Trigonal InGe6Te8 from first principles

The starting structure is a calculated one from the Alexandria database (agm003700212).

r2SCAN+rVV10: meta-GGA DFT (VASP), gave the structure
HSE06: hybrid DFT (VASP), at the r2SCAN+rVV10 geometry

Computing times, on virtual CPUs of a shared Intel Xeon server
Method | k-points | One run
r2SCAN+rVV10 (VASP) | 4×4×4 | 3.1 min on 12 CPUs
r2SCAN (VASP) | 4×4×4 | 4.2 min on 2 CPUs
rMS-RPBEl (VASP) | 4×4×4 | 3.7 min on 6 CPUs
HSE12s (VASP) | 4×4×4 | 18 min on 16 CPUs
HSE06 (VASP) | 4×4×4 | 16 min on 16 CPUs
One run is the wall time to compute the 15-atom cell from scratch, at fixed geometry with those k-points, plus any analysis of its bands, orbitals and charges, which differs between methods. HSE12s (VASP) takes its exact exchange from every second k-point along each axis. HSE06 (VASP) takes its exact exchange from every second k-point along each axis.

HSE06 tends to make a metal's bands too wide and its moments too large, so a GGA is often nearer to measurement. The density of states is a broadened average over interpolated bands, and can be 20% or more from the value at the Fermi level itself.

The crystal is trigonal (R-3). Its primitive cell in extended XYZ format, in Å:
15
Lattice="4.8828 2.8191 5.5265 -4.8828 2.8191 5.5265 0 -5.6382 5.5265" pbc="T T T"
Ge -1.095 2.083 5.904
Ge 1.095 -2.083 10.675
Ge -1.257 -1.99 5.904
Ge 1.257 1.99 10.675
Ge 2.352 -0.094 5.904
Ge -2.352 0.094 10.675
In 0 0 0
Te 0 0 4.516
Te 0 0 12.064
Te -3.302 0.901 7.183
Te 3.302 -0.901 9.396
Te 0.871 -3.31 7.183
Te -0.871 3.31 9.396
Te 2.431 2.409 7.183
Te -2.431 -2.409 9.396

Method | Formation energy (eV/atom) | Volume per atom (Å³) | Density of states within 0.4 eV of E_F (states/eV per atom)
r2SCAN+rVV10 | −0.027 | 30.43 | 0.34
HSE06 | n/a | n/a | 0.30

It has no band gap in r2SCAN+rVV10, and the states at the Fermi level are mainly Te p. It has none in HSE12s or HSE06 either.